Trigonal TiPt3Cu2Al4 from first principles

This crystal was modelled from TiNi3Cu2Al4 (R3m; itself made from NiAl by substitution) by replacing Ni by Pt.

Structure relaxed by r2SCAN in the program VASP. Also run on that structure: the hybrid HSE06 (VASP). Relaxed separately: the machine-learned potential SevenNet-0.

Computing times, on virtual CPUs of a shared AMD EPYC server
Method | k-points | One run
r2SCAN (VASP) | 9×9×9 | not given
r2SCAN (GPAW) | 9×9×9 | 24 min on 8 CPUs
SCAN+rVV10 (VASP) | 9×9×9 | not given
revTPSS (VASP) | 9×9×9 | not given
HSE06 (VASP) | 8×8×8 | not given
SevenNet-0 | n/a | under 1 s on 1 CPU
One run is the wall time to compute the 10-atom cell from scratch, at fixed geometry with those k-points, plus any analysis of its bands, orbitals and charges, which differs between methods. HSE06 (VASP) takes its exact exchange from every second k-point along each axis.

HSE06 tends to make a metal's bands too wide and its moments too large, so a GGA is often nearer to measurement. The density of states is a broadened average over interpolated bands, and can be 20% or more from the value at the Fermi level itself.

The crystal is trigonal, R3m (No. 160, hexagonal axes), with a = 4.282 Å, c = 26.769 Å. Its sites are Al 3a (0, 0, 0.6999), 3a (0, 0, 0.1010), 3a (0, 0, 0.8991), 3a (0, 0, 0.3003); Ti 3a (0, 0, 0.4990); Pt 3a (0, 0, 0.0048), 3a (0, 0, 0.1992), 3a (0, 0, 0.6014); Cu 3a (0, 0, 0.4023), 3a (0, 0, 0.7930).

Property | Method and value
Formation energy (eV/atom) | r2SCAN gives −0.730, SevenNet-0 gives −0.717
Volume per atom (Å³) | r2SCAN gives 14.17, SevenNet-0 gives 14.48
Density of states at E_F (states/eV per atom) | r2SCAN gives 0.36, HSE06 gives 0.27

It has no band gap in r2SCAN, and the states at the Fermi level are mainly Pt d and Ti d. It has none in HSE06 either.

At 0 K, SevenNet-0 finds a vibration that is very soft or unstable.